Relaxed structures: Ba2In2O5

The amount of Ge in Ba2In2O5 was varied, by putting it in place of one In atom in cells of 36 and 18 atoms. In each cell the atoms and the lattice relaxed.

Ba2In2O5 (P4/mmm), relaxed in BEEF-vdW (VASP):
{"group": "P4/mmm", "cell": {"a": 4.275, "c": 8.472}, "sites": [["Ba", "1a", 0, 0, 0], ["Ba", "1b", 0, 0, 0.5], ["In", "2h", 0.5, 0.5, 0.2468], ["O", "1c", 0.5, 0.5, 0], ["O", "4i", 0, 0.5, 0.2855]]}

Ba2In2O5 (P4/mmm), relaxed in r2SCAN+rVV10 (our DFT code):
{"group": "P4/mmm", "cell": {"a": 4.201, "c": 8.285}, "sites": [["Ba", "1a", 0, 0, 0], ["Ba", "1b", 0, 0, 0.5], ["In", "2h", 0.5, 0.5, 0.2476], ["O", "1c", 0.5, 0.5, 0], ["O", "4i", 0, 0.5, 0.2839]]}

Ge substituting for In in Ba2In2O5 (P4/mmm), 12.5% Ge, relaxed in r2SCAN (our DFT code):
{"group": "I4mm", "cell": {"a": 8.396, "c": 16.533}, "sites": [["Ba", "8c", 0.2459, 0.2459, 0.5004], ["Ba", "8c", 0.2478, 0.2478, 0.2498], ["Ge", "2a", 0, 0, 0.3632], ["In", "2a", 0, 0, 0.1254], ["In", "2a", 0, 0, 0.6291], ["In", "2a", 0, 0, 0.8777], ["In", "4b", 0, 0.5, 0.1263], ["In", "4b", 0, 0.5, 0.3751], ["O", "2a", 0, 0, 0.2539], ["O", "2a", 0, 0, 0.7537], ["O", "4b", 0, 0.5, 0.2514], ["O", "8d", 0, 0.224, 0.3825], ["O", "8d", 0, 0.2493, 0.6088], ["O", "8d", 0, 0.2494, 0.1104], ["O", "8d", 0, 0.2546, 0.8959]]}

Ge substituting for In in Ba2In2O5 (P4/mmm), 12.5% Ge, relaxed in PBEsol (our DFT code):
{"group": "I4mm", "cell": {"a": 8.369, "c": 16.384}, "sites": [["Ba", "8c", 0.246, 0.246, 0.5005], ["Ba", "8c", 0.2472, 0.2472, 0.2498], ["Ge", "2a", 0, 0, 0.364], ["In", "2a", 0, 0, 0.124], ["In", "2a", 0, 0, 0.6284], ["In", "2a", 0, 0, 0.8787], ["In", "4b", 0, 0.5, 0.1254], ["In", "4b", 0, 0.5, 0.376], ["O", "2a", 0, 0, 0.2533], ["O", "2a", 0, 0, 0.7538], ["O", "4b", 0, 0.5, 0.2514], ["O", "8d", 0, 0.2252, 0.3831], ["O", "8d", 0, 0.2494, 0.6076], ["O", "8d", 0, 0.2495, 0.1098], ["O", "8d", 0, 0.2545, 0.8973]]}

Ge substituting for In in Ba2In2O5 (P4/mmm), 12.5% Ge, relaxed in BEEF-vdW (VASP):
{"group": "I4mm", "cell": {"a": 8.531, "c": 16.764}, "sites": [["Ba", "8c", 0.2458, 0.2458, 0.5004], ["Ba", "8c", 0.2462, 0.2462, 0.2499], ["Ge", "2a", 0, 0, 0.3636], ["In", "2a", 0, 0, 0.1247], ["In", "2a", 0, 0, 0.6289], ["In", "2a", 0, 0, 0.8779], ["In", "4b", 0, 0.5, 0.1261], ["In", "4b", 0, 0.5, 0.375], ["O", "2a", 0, 0, 0.2538], ["O", "2a", 0, 0, 0.7537], ["O", "4b", 0, 0.5, 0.2513], ["O", "8d", 0, 0.2242, 0.3827], ["O", "8d", 0, 0.2494, 0.1105], ["O", "8d", 0, 0.2495, 0.6068], ["O", "8d", 0, 0.2552, 0.8979]]}

Ge substituting for In in Ba2In2O5 (P4/mmm), 12.5% Ge, relaxed in r2SCAN+rVV10 (our DFT code):
{"group": "I4mm", "cell": {"a": 8.372, "c": 16.403}, "sites": [["Ba", "8c", 0.2459, 0.2459, 0.5004], ["Ba", "8c", 0.2483, 0.2483, 0.2498], ["Ge", "2a", 0, 0, 0.3636], ["In", "2a", 0, 0, 0.1247], ["In", "2a", 0, 0, 0.6286], ["In", "2a", 0, 0, 0.8784], ["In", "4b", 0, 0.5, 0.1257], ["In", "4b", 0, 0.5, 0.3758], ["O", "2a", 0, 0, 0.2537], ["O", "2a", 0, 0, 0.7538], ["O", "4b", 0, 0.5, 0.2515], ["O", "8d", 0, 0.2243, 0.3829], ["O", "8d", 0, 0.2493, 0.609], ["O", "8d", 0, 0.2494, 0.1101], ["O", "8d", 0, 0.2544, 0.8957]]}

Ge substituting for In in Ba2In2O5 (P4/mmm), 25% Ge, spin-polarized, relaxed in r2SCAN (our DFT code):
18
Lattice="-4.1778 4.1778 0 -4.1778 -4.1778 0 4.1778 0 8.1577" pbc="T T T"
Ba -4.178 0 0.039
Ba 0 0 0.039
O -2.089 -2.089 0.069
O -2.089 2.089 0.117
Ge -2.089 -2.089 1.868
O -3.962 -2.089 2.206
O -2.089 -0.216 2.206
O -6.267 0.216 2.206
O -4.394 2.089 2.206
In -2.089 2.089 2.161
Ba -4.178 0 4.075
Ba 0 0 4.075
O -0.008 -2.089 5.881
O -2.089 -0.008 5.881
O 2.089 0.008 5.881
O 0.008 2.089 5.881
In -2.089 2.089 6.105
In -2.089 -2.089 6.207

Ge substituting for In in Ba2In2O5 (P4/mmm), 25% Ge, spin-polarized, relaxed in PBEsol (our DFT code):
18
Lattice="-4.1648 4.1648 0 -4.1648 -4.1648 0 4.1648 0 8.0901" pbc="T T T"
Ba -4.165 0 0.045
Ba 0 0 0.045
O -2.082 -2.082 0.065
O -2.082 2.082 0.11
Ge -2.082 -2.082 1.871
O -3.965 -2.082 2.206
O -2.082 -0.2 2.206
O -6.247 0.2 2.206
O -4.364 2.082 2.206
In -2.082 2.082 2.153
Ba -4.165 0 4.044
Ba 0 0 4.044
O -0.007 -2.082 5.813
O -2.082 -0.007 5.813
O 2.082 0.007 5.813
O 0.007 2.082 5.813
In -2.082 2.082 6.039
In -2.082 -2.082 6.139

Ge substituting for In in Ba2In2O5 (P4/mmm), 25% Ge, spin-polarized, relaxed in BEEF-vdW (VASP):
18
Lattice="-4.2468 4.2468 0 -4.2468 -4.2468 0 4.2468 0 8.2721" pbc="T T T"
O -2.123 -2.123 0.078
Ba -4.247 0 0.069
Ba 0 0 0.069
O -2.123 2.123 0.104
Ge -2.123 -2.123 1.909
O -4.032 -2.123 2.248
O -2.123 -0.215 2.248
O -6.37 0.215 2.248
O -4.462 2.123 2.248
In -2.123 2.123 2.185
Ba -4.247 0 4.14
Ba 0 0 4.14
O -0.005 -2.123 5.935
O -2.123 -0.005 5.935
O 2.123 0.005 5.935
O 0.005 2.123 5.935
In -2.123 2.123 6.201
In -2.123 -2.123 6.282

Ge substituting for In in Ba2In2O5 (P4/mmm), 25% Ge, spin-polarized, relaxed in r2SCAN+rVV10 (our DFT code):
18
Lattice="-4.166 4.166 0 -4.166 -4.166 0 4.166 0 8.0951" pbc="T T T"
Ba -4.166 0 0.028
Ba 0 0 0.028
O -2.083 -2.083 0.064
O -2.083 2.083 0.12
Ge -2.083 -2.083 1.858
O -3.954 -2.083 2.193
O -2.083 -0.212 2.193
O -6.249 0.212 2.193
O -4.378 2.083 2.193
In -2.083 2.083 2.157
Ba -4.166 0 4.041
Ba 0 0 4.041
O -0.008 -2.083 5.84
O -2.083 -0.008 5.84
O 2.083 0.008 5.84
O 0.008 2.083 5.84
In -2.083 2.083 6.043
In -2.083 -2.083 6.152

Ge substituting for In in Ba2In2O5 (P4/mmm), 25% Ge, spin-polarized, relaxed in HSE06 (our DFT code):
18
Lattice="-4.1662 4.1662 0 -4.1662 -4.1662 0 4.1662 0 8.1792" pbc="T T T"
O -2.083 -2.083 0.069
Ba -4.166 0 0.055
Ba 0 0 0.055
O -2.083 2.083 0.117
Ge -2.083 -2.083 1.867
O -3.949 -2.083 2.212
O -2.083 -0.217 2.212
O -6.249 0.217 2.212
O -4.384 2.083 2.212
In -2.083 2.083 2.159
Ba -4.166 0 4.093
Ba 0 0 4.093
O -0.008 -2.083 5.884
O -2.083 -0.008 5.884
O 2.083 0.008 5.884
O 0.008 2.083 5.884
In -2.083 2.083 6.13
In -2.083 -2.083 6.233
